Relaxed structures: CaMgAu2

In CaMgAu2, a fraction x of the Au atoms was replaced by Ag. Every composition used one cell of 12 atoms with 6 of these sites, and the atoms and the lattice relaxed.

CaMgAu2 (C2/m), relaxed in r2SCAN (our DFT code):
{"group": "C2/m", "cell": {"a": 8.07, "b": 4.665, "c": 5.403, "beta": 120.06}, "sites": [["Au", "4i", 0.2159, 0, 0.6476], ["Ca", "2a", 0, 0, 0], ["Mg", "2d", 0, 0.5, 0.5]]}

CaMgAu2 (C2/m), relaxed in PBEsol (our DFT code):
{"group": "C2/m", "cell": {"a": 8.072, "b": 4.666, "c": 5.25, "beta": 121.01}, "sites": [["Au", "4i", 0.2202, 0, 0.6607], ["Ca", "2a", 0, 0, 0], ["Mg", "2d", 0, 0.5, 0.5]]}

CaMgAu2 (C2/m), relaxed in SG4 (VASP):
{"group": "C2/m", "cell": {"a": 8.073, "b": 4.669, "c": 5.253, "beta": 121.01}, "sites": [["Au", "4i", 0.2198, 0, 0.6598], ["Ca", "2a", 0, 0, 0], ["Mg", "2d", 0, 0.5, 0.5]]}

CaMgAu2 (C2/m), relaxed in r2SCAN+D3(BJ) (our DFT code):
{"group": "C2/m", "cell": {"a": 8.048, "b": 4.656, "c": 5.263, "beta": 120.89}, "sites": [["Au", "4i", 0.2206, 0, 0.662], ["Ca", "2a", 0, 0, 0], ["Mg", "2d", 0, 0.5, 0.5]]}

CaMgAu2 (C2/m), relaxed in HSE06 (our DFT code):
{"group": "C2/m", "cell": {"a": 8.132, "b": 4.699, "c": 5.44, "beta": 120.14}, "sites": [["Au", "4i", 0.2148, 0, 0.6447], ["Ca", "2a", 0, 0, 0], ["Mg", "2d", 0, 0.5, 0.5]]}

Ca3Mg3Ag2Au4 (Cm), relaxed in PBEsol (our DFT code):
{"group": "Cm", "cell": {"a": 8.097, "b": 14.052, "c": 5.28, "beta": 120.98}, "sites": [["Ag", "4b", 0.4445, 0.333, 0.3333], ["Au", "2a", 0.3894, 0.5, 0.6541], ["Au", "2a", 0.4492, 0, 0.3471], ["Au", "4b", 0.3813, 0.171, 0.6504], ["Ca", "2a", 0.1562, 0.5, 0.9976], ["Ca", "4b", 0.1708, 0.163, 0.9977], ["Mg", "2a", 0.1691, 0, 0.4985], ["Mg", "4b", 0.1716, 0.3356, 0.5199]]}

Ca3Mg3Ag2Au4 (Cm), relaxed in HSE06 (our DFT code):
{"group": "Cm", "cell": {"a": 8.172, "b": 14.186, "c": 5.473, "beta": 120.24}, "sites": [["Ag", "4b", 0.4471, 0.3326, 0.3419], ["Au", "2a", 0.3862, 0.5, 0.6411], ["Au", "2a", 0.456, 0, 0.3672], ["Au", "4b", 0.3751, 0.171, 0.6331], ["Ca", "2a", 0.1516, 0.5, 0.9996], ["Ca", "4b", 0.1728, 0.1614, 0.9956], ["Mg", "2a", 0.1674, 0, 0.4929], ["Mg", "4b", 0.1744, 0.3361, 0.529]]}

CaMgAgAu (Cm), relaxed in r2SCAN (our DFT code):
{"group": "Cm", "cell": {"a": 8.129, "b": 4.7, "c": 5.429, "beta": 120.18}, "sites": [["Ag", "2a", 0.2175, 0, 0.6525], ["Au", "2a", 0.2886, 0.5, 0.3657], ["Ca", "2a", 0.0015, 0, 0.0046], ["Mg", "2a", 0.4925, 0, 0.4772]]}

CaMgAgAu (Cm), relaxed in PBEsol (our DFT code):
{"group": "Cm", "cell": {"a": 8.11, "b": 4.69, "c": 5.292, "beta": 120.92}, "sites": [["Ag", "2a", 0.2208, 0, 0.6625], ["Au", "2a", 0.2841, 0.5, 0.3521], ["Ca", "2a", 0.0012, 0, 0.0037], ["Mg", "2a", 0.494, 0, 0.4817]]}

CaMgAgAu (Cm), relaxed in SG4 (VASP):
{"group": "Cm", "cell": {"a": 8.119, "b": 4.696, "c": 5.298, "beta": 120.93}, "sites": [["Ag", "2a", 0.2792, 0.5, 0.3375], ["Au", "2a", 0.2159, 0, 0.6478], ["Ca", "2a", 0.4988, 0.5, 0.9962], ["Mg", "2a", 0.0061, 0.5, 0.5185]]}

CaMgAgAu (Cm), relaxed in r2SCAN+D3(BJ) (our DFT code):
{"group": "Cm", "cell": {"a": 8.116, "b": 4.696, "c": 5.252, "beta": 121.24}, "sites": [["Ag", "2a", 0.2759, 0.5, 0.3275], ["Au", "2a", 0.2184, 0, 0.6555], ["Ca", "2a", 0.4988, 0.5, 0.9961], ["Mg", "2a", 0.0069, 0.5, 0.5209]]}

CaMgAgAu (Cm), relaxed in HSE06 (our DFT code):
{"group": "Cm", "cell": {"a": 8.192, "b": 4.738, "c": 5.485, "beta": 120.13}, "sites": [["Ag", "2a", 0.283, 0.5, 0.3491], ["Au", "2a", 0.2109, 0, 0.6326], ["Ca", "2a", 0.4984, 0.5, 0.995], ["Mg", "2a", 0.0077, 0.5, 0.5232]]}

Ca3Mg3Ag5Au (Cm), relaxed in PBEsol (our DFT code):
{"group": "Cm", "cell": {"a": 8.162, "b": 14.161, "c": 5.3, "beta": 121.1}, "sites": [["Ag", "2a", 0.4434, 0, 0.3348], ["Ag", "4b", 0.3869, 0.1671, 0.6619], ["Ag", "4b", 0.4488, 0.3298, 0.3445], ["Au", "2a", 0.3809, 0.5, 0.6402], ["Ca", "2a", 0.1772, 0.5, 0.9965], ["Ca", "4b", 0.1606, 0.163, 0.9996], ["Mg", "2a", 0.173, 0, 0.5221], ["Mg", "4b", 0.1665, 0.3351, 0.4972]]}

Ca3Mg3Ag5Au (Cm), relaxed in HSE06 (our DFT code):
{"group": "Cm", "cell": {"a": 8.267, "b": 14.347, "c": 5.495, "beta": 120.42}, "sites": [["Ag", "2a", 0.3864, 0.5, 0.6512], ["Ag", "4b", 0.3802, 0.1707, 0.644], ["Ag", "4b", 0.4505, 0.333, 0.3507], ["Au", "2a", 0.4572, 0, 0.3739], ["Ca", "2a", 0.1539, 0.5, 0.0028], ["Ca", "4b", 0.1741, 0.162, 0.0015], ["Mg", "2a", 0.1616, 0, 0.476], ["Mg", "4b", 0.1657, 0.3358, 0.5019]]}

CaMgAg2 (C2/m), relaxed in r2SCAN (our DFT code):
{"group": "C2/m", "cell": {"a": 8.226, "b": 4.754, "c": 5.43, "beta": 120.54}, "sites": [["Ag", "4i", 0.2153, 0, 0.6458], ["Ca", "2a", 0, 0, 0], ["Mg", "2d", 0, 0.5, 0.5]]}

CaMgAg2 (C2/m), relaxed in PBEsol (our DFT code):
{"group": "C2/m", "cell": {"a": 8.189, "b": 4.731, "c": 5.305, "beta": 121.11}, "sites": [["Ag", "4i", 0.2189, 0, 0.6566], ["Ca", "2a", 0, 0, 0], ["Mg", "2d", 0, 0.5, 0.5]]}

CaMgAg2 (C2/m), relaxed in SG4 (VASP):
{"group": "C2/m", "cell": {"a": 8.222, "b": 4.749, "c": 5.29, "beta": 121.34}, "sites": [["Ag", "4i", 0.2203, 0, 0.661], ["Ca", "2a", 0, 0, 0], ["Mg", "2d", 0, 0.5, 0.5]]}

CaMgAg2 (C2/m), relaxed in HSE06 (our DFT code):
{"group": "C2/m", "cell": {"a": 8.302, "b": 4.801, "c": 5.507, "beta": 120.44}, "sites": [["Ag", "4i", 0.2148, 0, 0.6442], ["Ca", "2a", 0, 0, 0], ["Mg", "2d", 0, 0.5, 0.5]]}
